Relaxed structures: Sc3InN

In Sc3InN, one N atom in 8 was replaced by C, O or P. All runs used one cell of 40 atoms, in which the atoms and the lattice relaxed.

Sc3InN (Pm-3m), relaxed in vdW-DF3-opt2 (Quantum ESPRESSO):
{"group": "Pm-3m", "cell": {"a": 4.432}, "sites": [["In", "1a", 0, 0, 0], ["N", "1b", 0.5, 0.5, 0.5], ["Sc", "3c", 0, 0.5, 0.5]]}

Sc3InN (Pm-3m), relaxed in r2SCAN+SOC (our DFT code):
{"group": "Pm-3m", "cell": {"a": 4.454}, "sites": [["In", "1a", 0, 0, 0], ["N", "1b", 0.5, 0.5, 0.5], ["Sc", "3c", 0, 0.5, 0.5]]}

C substituting for N in Sc3InN (Pm-3m), 1 in 8, relaxed in r2SCAN (our DFT code):
{"group": "Pm-3m", "cell": {"a": 8.931}, "sites": [["C", "1a", 0, 0, 0], ["In", "8g", 0.2504, 0.2504, 0.2504], ["N", "1b", 0.5, 0.5, 0.5], ["N", "3c", 0, 0.5, 0.5], ["N", "3d", 0, 0, 0.5], ["Sc", "6e", 0, 0, 0.2511], ["Sc", "6f", 0.2501, 0.5, 0.5], ["Sc", "12h", 0, 0.2502, 0.5]]}

C substituting for N in Sc3InN (Pm-3m), 1 in 8, relaxed in PBEsol (our DFT code):
{"group": "Pm-3m", "cell": {"a": 8.852}, "sites": [["C", "1a", 0, 0, 0], ["In", "8g", 0.2503, 0.2503, 0.2503], ["N", "1b", 0.5, 0.5, 0.5], ["N", "3c", 0, 0.5, 0.5], ["N", "3d", 0, 0, 0.5], ["Sc", "6e", 0, 0, 0.2513], ["Sc", "6f", 0.2501, 0.5, 0.5], ["Sc", "12h", 0, 0.2502, 0.5]]}

C substituting for N in Sc3InN (Pm-3m), 1 in 8, relaxed in vdW-DF3-opt2 (Quantum ESPRESSO):
{"group": "Pm-3m", "cell": {"a": 8.885}, "sites": [["C", "1a", 0, 0, 0], ["In", "8g", 0.2503, 0.2503, 0.2503], ["N", "1b", 0.5, 0.5, 0.5], ["N", "3c", 0, 0.5, 0.5], ["N", "3d", 0, 0, 0.5], ["Sc", "6e", 0, 0, 0.2512], ["Sc", "6f", 0.2501, 0.5, 0.5], ["Sc", "12h", 0, 0.2502, 0.5]]}

C substituting for N in Sc3InN (Pm-3m), 1 in 8, relaxed in r2SCAN+SOC (our DFT code):
{"group": "Pm-3m", "cell": {"a": 8.929}, "sites": [["C", "1a", 0, 0, 0], ["In", "8g", 0.2504, 0.2504, 0.2504], ["N", "1b", 0.5, 0.5, 0.5], ["N", "3c", 0, 0.5, 0.5], ["N", "3d", 0, 0, 0.5], ["Sc", "6e", 0, 0, 0.2511], ["Sc", "6f", 0.2501, 0.5, 0.5], ["Sc", "12h", 0, 0.2502, 0.5]]}

C substituting for N in Sc3InN (Pm-3m), 1 in 8, relaxed in HSE06 (our DFT code):
{"group": "Pm-3m", "cell": {"a": 8.919}, "sites": [["C", "1a", 0, 0, 0], ["In", "8g", 0.2505, 0.2505, 0.2505], ["N", "1b", 0.5, 0.5, 0.5], ["N", "3c", 0, 0.5, 0.5], ["N", "3d", 0, 0, 0.5], ["Sc", "6e", 0, 0, 0.251], ["Sc", "6f", 0.2501, 0.5, 0.5], ["Sc", "12h", 0, 0.2502, 0.5]]}

O substituting for N in Sc3InN (Pm-3m), 1 in 8, relaxed in r2SCAN (our DFT code):
{"group": "Pm-3m", "cell": {"a": 8.905}, "sites": [["In", "8g", 0.2496, 0.2496, 0.2496], ["N", "1b", 0.5, 0.5, 0.5], ["N", "3c", 0, 0.5, 0.5], ["N", "3d", 0, 0, 0.5], ["O", "1a", 0, 0, 0], ["Sc", "6e", 0, 0, 0.2528], ["Sc", "6f", 0.2501, 0.5, 0.5], ["Sc", "12h", 0, 0.2502, 0.5]]}

O substituting for N in Sc3InN (Pm-3m), 1 in 8, relaxed in PBEsol (our DFT code):
{"group": "Pm-3m", "cell": {"a": 8.826}, "sites": [["In", "8g", 0.2497, 0.2497, 0.2497], ["N", "1b", 0.5, 0.5, 0.5], ["N", "3c", 0, 0.5, 0.5], ["N", "3d", 0, 0, 0.5], ["O", "1a", 0, 0, 0], ["Sc", "6e", 0, 0, 0.2525], ["Sc", "6f", 0.2501, 0.5, 0.5], ["Sc", "12h", 0, 0.2502, 0.5]]}

O substituting for N in Sc3InN (Pm-3m), 1 in 8, relaxed in vdW-DF3-opt2 (Quantum ESPRESSO):
{"group": "Pm-3m", "cell": {"a": 8.86}, "sites": [["In", "8g", 0.2497, 0.2497, 0.2497], ["N", "1b", 0.5, 0.5, 0.5], ["N", "3c", 0, 0.5, 0.5], ["N", "3d", 0, 0, 0.5], ["O", "1a", 0, 0, 0], ["Sc", "6e", 0, 0, 0.2525], ["Sc", "6f", 0.2501, 0.5, 0.5], ["Sc", "12h", 0, 0.2502, 0.5]]}

O substituting for N in Sc3InN (Pm-3m), 1 in 8, relaxed in r2SCAN+SOC (our DFT code):
{"group": "Pm-3m", "cell": {"a": 8.903}, "sites": [["In", "8g", 0.2496, 0.2496, 0.2496], ["N", "1b", 0.5, 0.5, 0.5], ["N", "3c", 0, 0.5, 0.5], ["N", "3d", 0, 0, 0.5], ["O", "1a", 0, 0, 0], ["Sc", "6e", 0, 0, 0.2528], ["Sc", "6f", 0.2501, 0.5, 0.5], ["Sc", "12h", 0, 0.2502, 0.5]]}

O substituting for N in Sc3InN (Pm-3m), 1 in 8, relaxed in HSE06 (our DFT code):
{"group": "Pm-3m", "cell": {"a": 8.894}, "sites": [["In", "8g", 0.2496, 0.2496, 0.2496], ["N", "1b", 0.5, 0.5, 0.5], ["N", "3c", 0, 0.5, 0.5], ["N", "3d", 0, 0, 0.5], ["O", "1a", 0, 0, 0], ["Sc", "6e", 0, 0, 0.2531], ["Sc", "6f", 0.2501, 0.5, 0.5], ["Sc", "12h", 0, 0.2502, 0.5]]}

P substituting for N in Sc3InN (Pm-3m), 1 in 8, relaxed in r2SCAN (our DFT code):
{"group": "Pm-3m", "cell": {"a": 9.018}, "sites": [["In", "8g", 0.2506, 0.2506, 0.2506], ["N", "1b", 0.5, 0.5, 0.5], ["N", "3c", 0, 0.5, 0.5], ["N", "3d", 0, 0, 0.5], ["P", "1a", 0, 0, 0], ["Sc", "6e", 0, 0, 0.2673], ["Sc", "6f", 0.251, 0.5, 0.5], ["Sc", "12h", 0, 0.2527, 0.5]]}

P substituting for N in Sc3InN (Pm-3m), 1 in 8, relaxed in PBEsol (our DFT code):
{"group": "Pm-3m", "cell": {"a": 8.938}, "sites": [["In", "8g", 0.2503, 0.2503, 0.2503], ["N", "1b", 0.5, 0.5, 0.5], ["N", "3c", 0, 0.5, 0.5], ["N", "3d", 0, 0, 0.5], ["P", "1a", 0, 0, 0], ["Sc", "6e", 0, 0, 0.2672], ["Sc", "6f", 0.2508, 0.5, 0.5], ["Sc", "12h", 0, 0.2526, 0.5]]}

P substituting for N in Sc3InN (Pm-3m), 1 in 8, relaxed in vdW-DF3-opt2 (Quantum ESPRESSO):
{"group": "Pm-3m", "cell": {"a": 8.973}, "sites": [["In", "8g", 0.2504, 0.2504, 0.2504], ["N", "1b", 0.5, 0.5, 0.5], ["N", "3c", 0, 0.5, 0.5], ["N", "3d", 0, 0, 0.5], ["P", "1a", 0, 0, 0], ["Sc", "6e", 0, 0, 0.2673], ["Sc", "6f", 0.2508, 0.5, 0.5], ["Sc", "12h", 0, 0.2526, 0.5]]}

P substituting for N in Sc3InN (Pm-3m), 1 in 8, relaxed in r2SCAN+SOC (our DFT code):
{"group": "Pm-3m", "cell": {"a": 9.017}, "sites": [["In", "8g", 0.2506, 0.2506, 0.2506], ["N", "1b", 0.5, 0.5, 0.5], ["N", "3c", 0, 0.5, 0.5], ["N", "3d", 0, 0, 0.5], ["P", "1a", 0, 0, 0], ["Sc", "6e", 0, 0, 0.2673], ["Sc", "6f", 0.251, 0.5, 0.5], ["Sc", "12h", 0, 0.2527, 0.5]]}

P substituting for N in Sc3InN (Pm-3m), 1 in 8, relaxed in HSE06 (our DFT code):
{"group": "Pm-3m", "cell": {"a": 9.006}, "sites": [["In", "8g", 0.2506, 0.2506, 0.2506], ["N", "1b", 0.5, 0.5, 0.5], ["N", "3c", 0, 0.5, 0.5], ["N", "3d", 0, 0, 0.5], ["P", "1a", 0, 0, 0], ["Sc", "6e", 0, 0, 0.2671], ["Sc", "6f", 0.2511, 0.5, 0.5], ["Sc", "12h", 0, 0.2526, 0.5]]}
